Relaxed structures: CaMg3Bi3

One point defect at a time was put into CaMg3Bi3: Mg vacancy; Ca-on-Mg antisite; O interstitial. The perfect cell has 28 atoms. Its lattice was held, and the atoms relaxed.

CaMg3Bi3 (R-3), relaxed in PBEsol:
{"group": "R-3", "cell": {"a": 8.188, "c": 21.978}, "sites": [["Bi", "18f", 0.0008, 0.6816, 0.5741], ["Ca", "6c", 0, 0, 0.1665], ["Mg", "18f", 0.0022, 0.6565, 0.3775]]}

A neutral Mg vacancy in CaMg3Bi3 (R-3), 28-atom cell, relaxed in PBEsol:
27
Lattice="-8.1876 0 0 -4.0938 -7.0907 0 0 4.7271 14.6521" pbc="T T T"
Mg -7.017 -2.152 0.942
Mg -10.529 -4.758 1
Mg -2.864 -0.182 0.956
Bi -9.608 -2.329 2.161
Bi -5.425 -0.086 2.152
Ca -8.245 -4.715 3.913
Ca -8.113 -0.057 3.924
Bi -10.979 -4.637 5.427
Bi -6.706 -2.417 5.448
Bi -2.726 -0.047 5.378
Mg -5.466 0.043 6.4
Mg -5.461 -4.804 6.522
Mg -9.472 -2.356 6.464
Mg -6.778 -2.443 8.418
Mg -2.76 0.011 8.374
Mg -6.794 2.438 8.401
Bi -5.529 0.002 9.345
Bi -9.497 -2.27 9.496
Bi -1.291 2.267 9.56
Ca -4.141 2.313 10.942
Ca -4.129 -2.278 10.962
Bi -6.875 2.1 12.63
Bi -6.874 -2.078 12.66
Bi -2.798 0.028 12.761
Mg -9.632 -2.47 13.692
Mg -1.43 2.495 13.696
Bi -5.432 0.006 14.475

A neutral Ca-on-Mg antisite in CaMg3Bi3 (R-3), 28-atom cell, relaxed in PBEsol:
28
Lattice="-8.1876 0 0 -4.0938 -7.0907 0 0 4.7271 14.6521" pbc="T T T"
Mg -10.809 -4.807 0.973
Mg -6.922 -2.356 1.004
Mg -2.706 0.045 1.002
Bi -5.382 -4.643 2.04
Bi -9.67 -2.374 2.084
Bi -5.401 -0.107 2.084
Ca -8.163 -4.728 3.682
Ca -8.198 0.011 3.678
Bi -10.97 -4.612 5.302
Bi -6.702 -2.363 5.31
Bi -2.808 -0.103 5.304
Mg -5.495 -4.821 6.345
Mg -9.462 -2.336 6.354
Mg -5.53 0.083 6.363
Mg -6.778 -2.44 8.299
Mg -2.852 -0.012 8.291
Mg -6.801 2.467 8.296
Bi -9.496 -2.244 9.364
Bi -5.619 0.012 9.385
Bi -1.317 2.246 9.354
Ca -4.121 -2.345 10.935
Ca -4.111 2.356 10.931
Bi -2.387 -0.014 12.495
Bi -6.924 -2.435 12.621
Bi -6.945 2.444 12.605
Ca -5.382 0.021 13.536
Mg -9.573 -2.43 13.746
Mg -1.414 2.398 13.745

A neutral O interstitial in CaMg3Bi3 (R-3), 28-atom cell, relaxed in PBEsol:
29
Lattice="-8.1876 0 0 -4.0938 -7.0907 0 0 4.7271 14.6521" pbc="T T T"
Mg -2.671 0.04 0.849
Mg -10.865 -4.811 0.91
Mg -6.824 -2.419 0.897
Bi -9.612 -2.34 1.873
Bi -5.365 -0.12 1.915
Bi -5.393 -4.74 2.043
Ca -8.307 -4.691 3.377
Ca -8.081 -0.121 3.689
Bi -6.247 -2.661 4.987
Bi -11.006 -4.537 5.216
O -9.129 -0.236 5.729
Mg -9.295 -2.223 5.967
Bi -4.933 0.202 6.034
Mg -1.77 1.589 5.964
Mg -7.901 -0.01 7.273
Mg -6.486 -2.785 7.941
Mg -10.698 -4.441 8.128
Mg -2.861 -0.14 8.502
Bi -9.206 -2.222 9.139
Bi -5.645 -0.077 9.234
Bi -1.127 2.035 9.165
Ca -3.981 -2.49 10.928
Ca -3.985 2.346 10.918
Bi -6.771 -2.297 12.484
Bi -2.606 -0.053 12.547
Bi -6.752 2.221 12.539
Mg -1.314 2.382 13.547
Mg -9.497 -2.459 13.57
Mg -5.321 -0.047 13.627
